Relaxed structures: InTe

In InTe, one In atom in 16 (10-fold site) was replaced by Nb or Hf. All runs used one cell of 32 atoms, in which the atoms and the lattice relaxed.

Nb substituting for In (10-fold site) in InTe (I4/mcm), 1 in 16, relaxed in r2SCAN (doubtful: the cell's symmetry or starting geometry may have kept it from a lower structure):
{"group": "I422", "cell": {"a": 11.675, "c": 14.719}, "sites": [["In", "2b", 0, 0, 0.5], ["In", "4c", 0, 0.5, 0], ["In", "4d", 0, 0.5, 0.25], ["In", "4e", 0, 0, 0.2682], ["In", "8g", 0.2417, 0.2417, 0.5], ["In", "8j", 0.2484, 0.2516, 0.75], ["Nb", "2a", 0, 0, 0], ["Te", "16k", 0.0579, 0.2557, 0.3745], ["Te", "16k", 0.0627, 0.219, 0.8901]]}

Nb substituting for In (10-fold site) in InTe (I4/mcm), 1 in 16, relaxed in PBEsol (doubtful: the cell's symmetry or starting geometry may have kept it from a lower structure):
{"group": "I422", "cell": {"a": 11.089, "c": 14.813}, "sites": [["In", "2b", 0, 0, 0.5], ["In", "4c", 0, 0.5, 0], ["In", "4d", 0, 0.5, 0.25], ["In", "4e", 0, 0, 0.2616], ["In", "8g", 0.2262, 0.2262, 0.5], ["In", "8j", 0.2471, 0.2529, 0.75], ["Nb", "2a", 0, 0, 0], ["Te", "16k", 0.0349, 0.2613, 0.3664], ["Te", "16k", 0.0587, 0.2207, 0.896]]}

Nb substituting for In (10-fold site) in InTe (I4/mcm), 1 in 16, relaxed in r2SCAN+SOC (doubtful: the cell's symmetry or starting geometry may have kept it from a lower structure):
{"group": "I422", "cell": {"a": 11.67, "c": 14.736}, "sites": [["In", "2b", 0, 0, 0.5], ["In", "4c", 0, 0.5, 0], ["In", "4d", 0, 0.5, 0.25], ["In", "4e", 0, 0, 0.2677], ["In", "8g", 0.2414, 0.2414, 0.5], ["In", "8j", 0.2484, 0.2516, 0.75], ["Nb", "2a", 0, 0, 0], ["Te", "16k", 0.0576, 0.2557, 0.3743], ["Te", "16k", 0.0626, 0.219, 0.8902]]}

Hf substituting for In (10-fold site) in InTe (I4/mcm), 1 in 16, relaxed in r2SCAN (doubtful: the cell's symmetry or starting geometry may have kept it from a lower structure):
{"group": "I422", "cell": {"a": 11.686, "c": 14.778}, "sites": [["Hf", "2a", 0, 0, 0], ["In", "2b", 0, 0, 0.5], ["In", "4c", 0, 0.5, 0], ["In", "4d", 0, 0.5, 0.25], ["In", "4e", 0, 0, 0.2714], ["In", "8g", 0.2413, 0.2413, 0.5], ["In", "8j", 0.247, 0.253, 0.75], ["Te", "16k", 0.0581, 0.2551, 0.3739], ["Te", "16k", 0.0617, 0.2231, 0.8906]]}

Hf substituting for In (10-fold site) in InTe (I4/mcm), 1 in 16, relaxed in PBEsol (doubtful: the cell's symmetry or starting geometry may have kept it from a lower structure):
{"group": "I422", "cell": {"a": 11.221, "c": 14.634}, "sites": [["Hf", "2a", 0, 0, 0], ["In", "2b", 0, 0, 0.5], ["In", "4c", 0, 0.5, 0], ["In", "4d", 0, 0.5, 0.25], ["In", "4e", 0, 0, 0.2597], ["In", "8g", 0.2293, 0.2293, 0.5], ["In", "8j", 0.2483, 0.2517, 0.75], ["Te", "16k", 0.0393, 0.2556, 0.3677], ["Te", "16k", 0.0596, 0.2268, 0.8929]]}

Hf substituting for In (10-fold site) in InTe (I4/mcm), 1 in 16, relaxed in r2SCAN+SOC (doubtful: the cell's symmetry or starting geometry may have kept it from a lower structure):
{"group": "I422", "cell": {"a": 11.684, "c": 14.789}, "sites": [["Hf", "2a", 0, 0, 0], ["In", "2b", 0, 0, 0.5], ["In", "4c", 0, 0.5, 0], ["In", "4d", 0, 0.5, 0.25], ["In", "4e", 0, 0, 0.2712], ["In", "8g", 0.2412, 0.2412, 0.5], ["In", "8j", 0.2471, 0.2529, 0.75], ["Te", "16k", 0.0579, 0.2552, 0.3739], ["Te", "16k", 0.0618, 0.223, 0.8906]]}
